FeRuBi (P-62m)

This crystal was modelled from MnRuAs (P-62m) by replacing Mn by Co, then replacing Co by Fe, then replacing As by Bi.

We optimised the atoms and lattice with plane-wave PBE in our DFT code, keeping the symmetry. We then ran LDA (GPAW) on the result. For comparison we relaxed it with the machine-learned potential PET-OMat-S and r2SCAN (our DFT code).

Computing times, on virtual CPUs of a shared Intel Xeon (Granite Rapids) server
Method | k-points | One run
PBE (our DFT code) | 6×6×9 | 3.3 min on 2 CPUs
LDA (GPAW) | 6×6×9 | not given
r2SCAN (our DFT code) | 6×6×9 | 98 s on 4 CPUs
PET-OMat-S | n/a | under 1 s on 1 CPU
One run is the wall time to compute the 9-atom cell from scratch, at fixed geometry with those k-points, plus any analysis of its bands, orbitals and charges, which differs between methods.

The cell's proportions changed by 38% as it relaxed. A machine-learned potential finds that this structure, once disturbed, distorts and gains at least 170 meV per atom. The density of states is a broadened average over interpolated bands, and can be 20% or more from the value at the Fermi level itself. Bulk FeRuBi was computed with parallel spins. At its relaxed geometry under PBE, one antiparallel start ends about 20 meV per magnetic atom higher, and no other order was tried.

The crystal is hexagonal (P-62m). Its primitive cell in POSCAR format:
FeRuBi
1.0
7.6394 0 0
-3.8197 6.616 0
0 0 3.105
Fe Bi Ru
3 3 3
Direct
0.6385 0 0.5
0.3615 0.3615 0.5
0 0.6385 0.5
0.3333 0.6667 0
0.6667 0.3333 0
0 0 0.5
0 0.3051 0
0.3051 0 0
0.6949 0.6949 0

Method | Formation energy (eV/atom) | Spin moment per atom (μB) | Volume per atom (Å³) | Density of states at E_F (states/eV per atom)
PBE | 0.647 | 1.05 | 17.44 | 0.96
PET-OMat-S | 0.657 | n/a | 17.46 | n/a
r2SCAN | 0.658 | 1.12 | 17.26 | 0.56
LDA | n/a | 1.01 | n/a | 1.08

It has no band gap in PBE, and the states at the Fermi level are mainly Fe d and Ru d. Local-orbital PBE in the program CP2K has no result, as it didn't converge within the allowed steps.

At 0 K, PET-OMat-S finds it unstable against strain. In PBE it is unstable against its elements.